Relaxed structures: La2O

Films of La2O with (110) faces were cut to different thicknesses. Each has the bulk's composition, and bare surfaces. The in-plane lattice was held at the bulk's, and all atoms relaxed.

La2O (P4/mmm), relaxed in r2SCAN:
{"group": "P4/mmm", "cell": {"a": 3.671, "c": 5.136}, "sites": [["La", "1a", 0, 0, 0], ["La", "1d", 0.5, 0.5, 0.5], ["O", "1b", 0, 0, 0.5]]}

The (110) surface of La2O (P4/mmm), 5.1 Å film, relaxed in r2SCAN:
6
Lattice="5.1361 0 0 0 5.1922 0 0 0 15.555" pbc="T T F"
La 0 2.596 6.357
O 2.568 2.596 6.455
La 2.568 0 6.592
La 2.568 2.596 8.963
O 2.568 0 9.1
La 0 0 9.198

The (110) surface of La2O (P4/mmm), 5.1 Å film, relaxed in PBEsol:
6
Lattice="5.0624 0 0 0 5.1097 0 0 0 15.555" pbc="T T F"
La 0 2.555 6.417
O 2.531 2.555 6.47
La 2.531 0 6.603
La 2.531 2.555 8.952
La 0 0 9.138
O 2.531 0 9.085

The (110) surface of La2O (P4/mmm), 7.7 Å film, relaxed in r2SCAN:
9
Lattice="5.1361 0 0 0 5.1922 0 0 0 18.1099" pbc="T T F"
La 0 2.596 6.367
O 2.568 2.596 6.413
La 2.568 0 6.607
La 0 0 9.055
O 2.568 0 9.055
La 2.568 2.596 9.055
La 2.568 0 11.503
La 0 2.596 11.742
O 2.568 2.596 11.697

The (110) surface of La2O (P4/mmm), 7.7 Å film, relaxed in PBEsol:
9
Lattice="5.0624 0 0 0 5.1097 0 0 0 18.1099" pbc="T T F"
La 0 2.555 6.516
O 2.531 2.555 6.457
La 2.531 0 6.648
La 0 0 9.055
O 2.531 0 9.055
La 2.531 2.555 9.055
La 2.531 0 11.462
La 0 2.555 11.594
O 2.531 2.555 11.653

The (110) surface of La2O (P4/mmm), 10.2 Å film, relaxed in r2SCAN:
12
Lattice="5.1361 0 0 0 5.1922 0 0 0 20.6649" pbc="T T F"
La 0 2.596 6.314
O 2.568 2.596 6.441
La 2.568 0 6.6
O 2.568 0 8.977
La 0 0 9.101
La 2.568 2.596 9.06
La 2.568 0 11.604
La 0 2.596 11.563
O 2.568 2.596 11.688
La 2.568 2.596 14.065
O 2.568 0 14.224
La 0 0 14.351

The (110) surface of La2O (P4/mmm), 10.2 Å film, relaxed in PBEsol:
12
Lattice="5.0624 0 0 0 5.1097 0 0 0 20.6649" pbc="T T F"
La 0 2.555 6.439
O 2.531 2.555 6.489
La 2.531 0 6.648
O 2.531 0 9.012
La 0 0 9.13
La 2.531 2.555 9.086
La 0 2.555 11.535
La 2.531 0 11.579
O 2.531 2.555 11.653
La 2.531 2.555 14.017
La 0 0 14.226
O 2.531 0 14.176

The (110) surface of La2O (P4/mmm), 12.8 Å film, relaxed in r2SCAN:
15
Lattice="5.1361 0 0 0 5.1922 0 0 0 23.2198" pbc="T T F"
La 0 2.596 6.297
O 2.568 2.596 6.384
La 2.568 0 6.565
La 0 0 9.017
O 2.568 0 8.995
La 2.568 2.596 9.013
La 2.568 0 11.61
La 0 2.596 11.61
O 2.568 2.596 11.61
La 0 0 14.203
O 2.568 0 14.225
La 2.568 2.596 14.207
La 2.568 0 16.655
O 2.568 2.596 16.836
La 0 2.596 16.923

The (110) surface of La2O (P4/mmm), 12.8 Å film, relaxed in PBEsol:
15
Lattice="5.0624 0 0 0 5.1097 0 0 0 23.2198" pbc="T T F"
La 0 2.555 6.478
O 2.531 2.555 6.48
La 2.531 0 6.648
O 2.531 0 9.045
La 0 0 9.078
La 2.531 2.555 9.076
La 2.531 0 11.61
La 0 2.555 11.61
O 2.531 2.555 11.61
La 0 0 14.142
La 2.531 2.555 14.144
O 2.531 0 14.174
La 2.531 0 16.572
La 0 2.555 16.742
O 2.531 2.555 16.74
